Relaxed structures from a DFT study of Al on As's site in As2Te3 (C2/m)

They can include metastable forms and reference structures, such as a clean host or a free molecule. Learned potentials proposed many of the starting structures, and made any amorphous part.

A periodic cell (1 Al, 19 As and 30 Te atoms, charge -2), relaxed in r2SCAN+rVV10 with forces of up to 0.14 eV/Å left:
50
Lattice="-0.8559 0 9.9521 7.3066 -10.0542 0.0239 7.3066 10.0542 0.0239" pbc="T T T"
Te 5.384 -6.008 0.412
Te 5.269 -1.981 0.364
Te 12.691 0 0.354
Te 5.27 1.987 0.365
Te 5.382 6.009 0.417
As 10.165 -3.944 1.436
As 10.199 0.004 1.41
As 10.169 3.943 1.442
As 2.764 -2.02 1.534
As 2.764 2.024 1.534
Te 7.4 -3.948 2.687
Te 7.463 0.005 2.691
Te 7.407 3.952 2.695
Te 7.434 -8.07 2.98
Te 7.436 8.069 2.985
Te 3.697 0.004 3.332
Te 3.553 -4.045 3.42
Te 10.924 -1.974 3.41
Te 10.931 1.971 3.416
Te 3.542 4.047 3.422
As 8.35 -5.936 4.24
As 8.418 -1.987 4.216
As 8.424 1.991 4.219
As 8.362 5.939 4.246
Al 1.431 0.001 4.656
As 13.714 0 5.608
As 5.139 -1.983 5.741
As 5.143 1.993 5.743
As 5.365 -6.022 5.824
As 5.374 6.027 5.827
Te 2.61 -2.006 6.542
Te 10.294 0.001 6.516
Te 2.612 2.013 6.543
Te 10.166 -3.981 6.552
Te 10.158 3.984 6.556
Te 6.164 0.005 7.207
Te 6.486 -7.997 7.308
Te 6.23 -3.942 7.262
Te 6.243 3.946 7.266
Te 6.488 8.002 7.313
As 10.845 -1.85 8.393
As 10.841 1.851 8.391
As 3.395 0.003 8.585
As 3.534 -4.093 8.697
As 3.535 4.096 8.696
Te 8.381 -1.983 9.58
Te 8.379 1.984 9.58
Te 8.321 -5.954 9.676
Te 0.929 0.001 9.698
Te 8.321 5.954 9.684

A periodic cell (1 Al, 19 As and 30 Te atoms), relaxed in r2SCAN+rVV10:
50
Lattice="-0.8559 0 9.9521 7.3066 -10.0542 0.0239 7.3066 10.0542 0.0239" pbc="T T T"
Te 5.335 -2.013 0.272
Te 5.337 2.017 0.27
Te 5.39 -6.028 0.355
Te 12.753 0 0.36
Te 5.39 6.03 0.354
As 10.105 -4.006 1.418
As 10.105 4.005 1.42
As 2.862 -1.989 1.481
As 10.201 -0.001 1.464
As 2.863 1.989 1.478
Te 7.632 0 2.733
Te 7.554 -4.01 2.806
Te 7.553 4.011 2.806
Te 7.614 -8.184 3.125
Te 7.613 8.185 3.126
Te 4.023 0 3.236
Te 3.74 -4.043 3.334
Te 11.063 -1.996 3.346
Te 11.061 1.996 3.345
Te 3.743 4.041 3.331
As 8.604 -6.015 4.336
As 8.61 -2.006 4.258
As 8.607 2.006 4.257
As 8.601 6.013 4.338
Al 1.778 0 4.539
As 5.104 -1.996 5.599
As 5.099 1.998 5.597
As 5.209 -6.047 5.731
As 5.205 6.049 5.727
As 12.525 0.002 5.774
Te 2.555 -1.974 6.461
Te 2.552 1.974 6.463
Te 10.035 -3.965 6.585
Te 10.069 0.001 6.645
Te 10.037 3.966 6.585
Te 6.172 -3.962 7.132
Te 6.153 0.001 7.059
Te 6.175 3.965 7.126
Te 6.248 -8.041 7.241
Te 6.247 8.044 7.236
As 3.549 -4.119 8.638
As 10.866 -1.963 8.604
As 3.468 -0.001 8.568
As 10.865 1.965 8.603
As 3.553 4.119 8.634
Te 8.327 -1.993 9.626
Te 8.328 1.992 9.626
Te 8.342 -6.019 9.692
Te 1.001 -0.003 9.655
Te 8.337 6.016 9.695

A periodic cell (1 Al, 19 As and 30 Te atoms, charge -1, net moment 1 μB), relaxed in r2SCAN+rVV10:
50
Lattice="-0.8559 0 9.9521 7.3066 -10.0542 0.0239 7.3066 10.0542 0.0239" pbc="T T T"
Te 5.295 -2.033 0.302
Te 5.291 2.042 0.302
Te 5.38 -6.005 0.354
Te 12.74 0 0.365
Te 5.373 6.012 0.354
As 10.103 -4.014 1.409
As 10.174 0.003 1.393
As 10.11 4.016 1.41
As 2.795 -1.986 1.481
As 2.791 1.985 1.485
Te 7.574 0.004 2.67
Te 7.5 -4.016 2.759
Te 7.506 4.022 2.76
Te 7.558 -8.219 3.144
Te 7.56 8.218 3.144
Te 3.967 0.005 3.185
Te 3.665 -4.044 3.325
Te 11.001 -1.991 3.334
Te 11.001 1.996 3.334
Te 3.658 4.048 3.325
As 8.539 -1.999 4.19
As 8.539 2.005 4.192
As 8.529 -5.993 4.309
As 8.535 5.998 4.312
Al 1.766 0 4.541
As 5.167 -1.973 5.689
As 5.163 1.989 5.687
As 5.323 -6.02 5.775
As 12.693 0 5.835
As 5.314 6.026 5.772
Te 10.117 -3.959 6.539
Te 2.598 -1.963 6.459
Te 2.596 1.971 6.462
Te 10.125 3.965 6.539
Te 10.202 0.003 6.604
Te 6.176 0.01 7.145
Te 6.223 -3.936 7.179
Te 6.221 3.947 7.18
Te 6.323 -8.016 7.284
Te 6.319 8.016 7.284
As 3.534 -4.105 8.616
As 10.883 -1.971 8.578
As 3.467 0.004 8.625
As 10.886 1.974 8.576
As 3.527 4.108 8.615
Te 8.312 -5.993 9.649
Te 8.336 -1.984 9.566
Te 0.973 0 9.647
Te 8.339 1.99 9.564
Te 8.317 5.997 9.651

A periodic cell (1 Al, 19 As and 30 Te atoms), relaxed in r2SCAN+rVV10:
50
Lattice="-0.8559 0 9.9521 7.3066 -10.0542 0.0239 7.3066 10.0542 0.0239" pbc="T T T"
Te 5.404 -1.959 0.321
Te 5.404 1.959 0.323
Te 5.407 -6.055 0.392
Te 12.678 -0.001 0.444
Te 5.406 6.053 0.391
As 10.178 -3.998 1.425
As 2.896 -2.003 1.424
As 2.897 2.001 1.421
As 10.18 3.997 1.426
As 10.165 -0.001 1.46
Te 7.446 -4.065 2.735
Te 7.405 0 2.704
Te 7.448 4.064 2.739
Te 7.503 -8.041 2.79
Te 7.505 8.037 2.794
Te 3.691 -4.035 3.413
Te 3.677 -0.002 3.409
Te 3.685 4.031 3.412
Te 10.885 -2.012 3.45
Te 10.887 2.008 3.45
As 8.386 -2.022 4.205
As 1.201 -0.002 4.25
As 8.389 2.018 4.207
As 8.513 -6.05 4.278
As 8.519 6.045 4.281
As 5.211 -2.066 5.694
As 5.207 2.065 5.695
As 5.301 -6.055 5.795
As 12.629 0 5.828
As 5.301 6.055 5.795
Te 10.134 -4.005 6.644
Te 10.155 -0.002 6.649
Te 10.134 4.003 6.645
Te 2.775 -1.976 6.692
Te 2.77 1.973 6.692
Te 6.293 -4.007 7.241
Te 6.094 0.001 7.205
Te 6.291 4.004 7.241
Te 6.297 -8.052 7.312
Te 6.298 8.05 7.312
Al 3.587 0 8.527
As 3.61 -4.063 8.612
As 10.895 -1.991 8.608
As 10.895 1.99 8.608
As 3.608 4.062 8.611
Te 8.386 -6.036 9.649
Te 8.373 -2.007 9.63
Te 8.373 2.005 9.632
Te 8.388 6.031 9.65
Te 1.101 -0.004 9.664

A periodic cell (1 Al, 39 As and 60 Te atoms), relaxed in r2SCAN+rVV10:
100
Lattice="-14.6132 0 -0.0479 -6.4507 10.0542 -9.9761 -6.4507 -10.0542 -9.9761" pbc="T T T"
Te -14.836 0 -19.644
As -17.364 0.001 -18.577
Te -12.668 -2.005 -17.084
Te -19.985 0.002 -17.099
Te -12.67 2.011 -17.087
Te -23.753 0.003 -16.653
Te -16.451 -2.012 -16.626
Te -16.448 2.011 -16.625
As -11.596 -4.035 -15.585
As -18.893 -2.019 -15.605
As -11.58 0.005 -15.573
As -18.891 2.023 -15.606
As -11.604 4.043 -15.59
As -22.42 -2.048 -14.477
As -22.421 2.045 -14.476
As -15.122 -4.027 -14.396
As -15.124 -0.002 -14.375
As -15.124 4.022 -14.401
Te -17.563 -4.018 -13.366
Te -17.569 -0.001 -13.356
Te -17.561 4.015 -13.365
Te -10.257 -6.022 -13.342
Te -10.194 -1.958 -13.306
Te -10.197 1.96 -13.308
Te -10.258 6.021 -13.342
Te -14.035 -6.031 -12.882
Te -21.326 -4.028 -12.933
Te -14.042 -2.008 -12.867
Te -21.438 0.004 -12.886
Te -14.041 2.005 -12.87
Te -21.326 4.028 -12.934
Te -14.035 6.026 -12.885
Al -9.307 0.001 -11.46
As -9.348 -8.038 -11.405
As -16.648 -6.032 -11.427
As -9.309 -4.017 -11.391
As -16.637 -2.009 -11.428
As -16.633 2.007 -11.428
As -9.316 4.017 -11.395
As -16.642 6.026 -11.428
As -9.349 8.026 -11.404
Te -11.881 -8.035 -10.324
Te -19.183 -6.026 -10.35
Te -11.856 -4.007 -10.335
Te -19.185 -2.007 -10.341
Te -11.833 -0.001 -10.338
Te -19.18 2.009 -10.339
Te -11.859 4.004 -10.335
Te -19.178 6.021 -10.346
Te -11.881 8.029 -10.324
Te -15.681 -8.039 -9.688
Te -8.364 -6.035 -9.668
Te -15.674 -4.016 -9.692
Te -8.378 -1.959 -9.725
Te -15.674 0.001 -9.68
Te -8.378 1.966 -9.725
Te -15.669 4.02 -9.695
Te -8.365 6.033 -9.669
Te -15.679 8.042 -9.688
As -18.217 -8.039 -8.617
As -10.9 -6.022 -8.588
As -18.214 -3.996 -8.624
As -10.897 -1.985 -8.613
As -18.195 -0.001 -8.603
As -10.897 1.991 -8.612
As -18.209 3.999 -8.624
As -10.899 6.026 -8.583
As -18.216 8.044 -8.616
Te -13.517 -6.021 -7.143
Te -6.217 -4.015 -7.12
Te -13.512 -2.009 -7.139
Te -6.216 0.007 -7.093
Te -13.509 2.011 -7.141
Te -6.208 4.019 -7.112
Te -13.516 6.022 -7.146
Te -17.299 -2.013 -6.665
Te -17.287 2.011 -6.661
Te -17.307 -6.035 -6.644
Te -9.975 -4.019 -6.642
Te -9.977 0 -6.641
Te -9.973 4.02 -6.643
Te -17.297 6.04 -6.64
As -12.424 -4.01 -5.629
As -5.13 -2.005 -5.593
As -12.426 0.001 -5.631
As -5.115 2.011 -5.583
As -12.421 4.013 -5.628
As -15.976 -4.015 -4.44
As -8.67 -2.014 -4.417
As -15.975 -0.004 -4.433
As -8.668 2.006 -4.414
As -15.976 4.01 -4.444
Te -11.111 -2.014 -3.39
Te -3.811 -0.004 -3.372
Te -11.111 2.012 -3.39
Te -14.895 -2.012 -2.92
Te -7.585 -0.004 -2.896
Te -14.895 2.004 -2.924
As -10.19 -0.004 -1.448
Te -12.731 -0.003 -0.368

A periodic cell (1 Al, 19 As and 30 Te atoms), relaxed in HSE06:
50
Lattice="-0.8559 0 9.9521 7.3066 -10.0542 0.0239 7.3066 10.0542 0.0239" pbc="T T T"
Te 5.387 -1.973 0.307
Te 5.387 1.974 0.308
Te 5.387 -6.05 0.374
Te 12.664 0 0.43
Te 5.386 6.049 0.374
As 10.193 -3.994 1.431
As 2.911 -2.001 1.426
As 2.912 2 1.423
As 10.195 3.992 1.431
As 10.182 -0.001 1.458
Te 7.47 -4.057 2.724
Te 7.422 0 2.691
Te 7.473 4.055 2.728
Te 7.534 -8.039 2.794
Te 7.536 8.033 2.796
Te 3.691 -4.044 3.417
Te 10.886 -2.006 3.438
Te 3.685 -0.001 3.41
Te 10.888 2 3.438
Te 3.688 4.04 3.415
As 8.402 -2.016 4.173
As 1.224 -0.002 4.233
As 8.405 2.012 4.174
As 8.533 -6.036 4.259
As 8.537 6.032 4.263
As 5.176 -2.066 5.699
As 5.175 2.065 5.698
As 5.286 -6.049 5.816
As 5.286 6.049 5.815
As 12.627 0 5.863
Te 10.135 -4.001 6.66
Te 2.768 -1.981 6.673
Te 10.17 -0.001 6.659
Te 2.766 1.979 6.673
Te 10.136 3.999 6.661
Te 6.268 -4 7.226
Te 6.022 0 7.216
Te 6.266 3.999 7.226
Te 6.28 -8.042 7.323
Te 6.281 8.039 7.321
Al 3.554 0 8.534
As 3.6 -4.058 8.609
As 10.887 -1.99 8.612
As 10.887 1.988 8.612
As 3.599 4.059 8.608
Te 8.409 -6.034 9.672
Te 8.394 -2.011 9.657
Te 1.109 -0.004 9.699
Te 8.394 2.007 9.659
Te 8.409 6.029 9.672

A periodic cell (20 As and 30 Te atoms), relaxed in DD-RSH-CAM:
50
Lattice="-0.8559 0 9.9521 7.3066 -10.0542 0.0239 7.3066 10.0542 0.0239" pbc="T T T"
Te 5.409 -2.018 0.298
Te 5.409 2.019 0.299
Te 5.39 -6.05 0.359
Te 12.697 0.001 0.435
Te 5.391 6.051 0.36
As 10.171 -3.97 1.419
As 2.906 -2.027 1.388
As 10.168 0 1.429
As 2.906 2.028 1.387
As 10.171 3.97 1.416
Te 7.43 0.001 2.643
Te 7.491 -4.061 2.734
Te 7.491 4.061 2.735
Te 7.58 -8.056 2.823
Te 7.58 8.054 2.824
Te 3.735 -4.078 3.395
Te 10.89 -1.984 3.425
Te 3.779 -0.001 3.398
Te 10.891 1.982 3.424
Te 3.734 4.077 3.395
As 8.4 -1.999 4.179
As 8.401 2 4.179
As 8.581 -6.033 4.271
As 1.329 -0.001 4.295
As 8.583 6.031 4.271
As 5.075 -2.025 5.633
As 5.076 2.029 5.634
As 5.237 -6.046 5.751
As 5.239 6.048 5.752
As 12.655 0 5.854
Te 10.084 -3.971 6.634
Te 2.65 -2.039 6.619
Te 10.16 0 6.609
Te 2.65 2.04 6.619
Te 10.082 3.971 6.633
Te 6.144 0.001 7.08
Te 6.2 -3.993 7.162
Te 6.201 3.994 7.163
Te 6.282 -8.02 7.306
Te 6.283 8.021 7.307
As 3.603 0.001 8.536
As 3.583 -4.067 8.552
As 10.91 -1.982 8.595
As 10.911 1.982 8.594
As 3.584 4.069 8.554
Te 8.373 -2.005 9.62
Te 8.373 2.003 9.62
Te 8.38 -6.022 9.665
Te 1.092 -0.001 9.671
Te 8.379 6.021 9.664

A periodic cell (1 Al, 19 As and 30 Te atoms), relaxed in HSE06:
50
Lattice="-0.8559 0 9.9521 7.3066 -10.0542 0.0239 7.3066 10.0542 0.0239" pbc="T T T"
Te 5.382 -1.97 0.256
Te 5.384 1.97 0.257
Te 5.4 -6.05 0.371
Te 5.401 6.049 0.372
Te 12.689 0 0.46
As 10.201 -3.948 1.433
As 2.919 -2.029 1.415
As 2.922 2.029 1.414
As 10.2 3.946 1.432
As 10.194 0 1.452
Te 7.498 -4.056 2.744
Te 7.424 -0.001 2.671
Te 7.499 4.054 2.746
Te 7.599 -8.038 2.882
Te 7.6 8.034 2.883
Te 3.751 -4.069 3.432
Te 10.886 -1.985 3.446
Te 3.779 -0.002 3.417
Te 10.888 1.98 3.444
Te 3.749 4.066 3.43
As 8.396 -2.002 4.174
As 8.399 1.999 4.175
As 8.603 -6.026 4.31
As 1.338 -0.002 4.31
As 8.605 6.021 4.312
As 5.023 -2.065 5.594
As 5.025 2.064 5.596
As 5.251 -6.064 5.796
As 5.254 6.064 5.797
As 12.698 -0.001 5.901
Te 10.11 -3.962 6.676
Te 2.645 -2.016 6.657
Te 10.227 -0.002 6.659
Te 2.645 2.014 6.657
Te 10.109 3.959 6.676
Te 6.198 -3.98 7.138
Te 5.886 0 7.141
Te 6.199 3.979 7.138
Te 6.292 -8.019 7.356
Te 6.294 8.018 7.356
Al 3.508 0 8.5
As 3.605 -4.084 8.608
As 10.919 -1.979 8.622
As 10.919 1.977 8.62
As 3.606 4.085 8.608
Te 8.407 -2.006 9.648
Te 8.407 2.001 9.649
Te 8.413 -6.022 9.703
Te 1.1 -0.003 9.74
Te 8.412 6.017 9.702

A periodic cell (1 Al, 19 As and 30 Te atoms), relaxed in DD-RSH-CAM:
50
Lattice="-0.8559 0 9.9521 7.3066 -10.0542 0.0239 7.3066 10.0542 0.0239" pbc="T T T"
Te 5.403 -1.97 0.267
Te 5.404 1.97 0.267
Te 5.416 -6.053 0.378
Te 5.416 6.051 0.379
Te 12.701 0 0.466
As 10.191 -3.952 1.434
As 2.915 -2.031 1.429
As 2.917 2.03 1.428
As 10.19 3.949 1.432
As 10.178 -0.001 1.457
Te 7.487 -4.064 2.739
Te 7.411 0 2.667
Te 7.488 4.062 2.741
Te 7.595 -8.039 2.877
Te 7.596 8.035 2.878
Te 3.766 -4.067 3.43
Te 3.792 -0.002 3.421
Te 3.763 4.063 3.429
Te 10.893 -1.988 3.463
Te 10.894 1.984 3.461
As 8.389 -2.008 4.18
As 8.39 2.005 4.181
As 8.606 -6.031 4.322
As 1.335 -0.002 4.32
As 8.609 6.026 4.324
As 5.019 -2.064 5.583
As 5.021 2.064 5.584
As 5.254 -6.059 5.791
As 5.257 6.06 5.791
As 12.701 -0.001 5.893
Te 10.215 -0.002 6.643
Te 10.099 -3.966 6.667
Te 2.63 -2.014 6.658
Te 2.63 2.012 6.657
Te 10.098 3.964 6.668
Te 6.204 -3.969 7.142
Te 5.896 0 7.134
Te 6.205 3.967 7.142
Te 6.305 -8.015 7.358
Te 6.308 8.013 7.357
Al 3.513 0 8.509
As 3.612 -4.079 8.597
As 10.933 -1.976 8.619
As 10.932 1.974 8.617
As 3.613 4.08 8.598
Te 8.395 -2.002 9.639
Te 8.394 1.997 9.641
Te 8.397 -6.022 9.694
Te 1.088 -0.003 9.731
Te 8.396 6.017 9.694
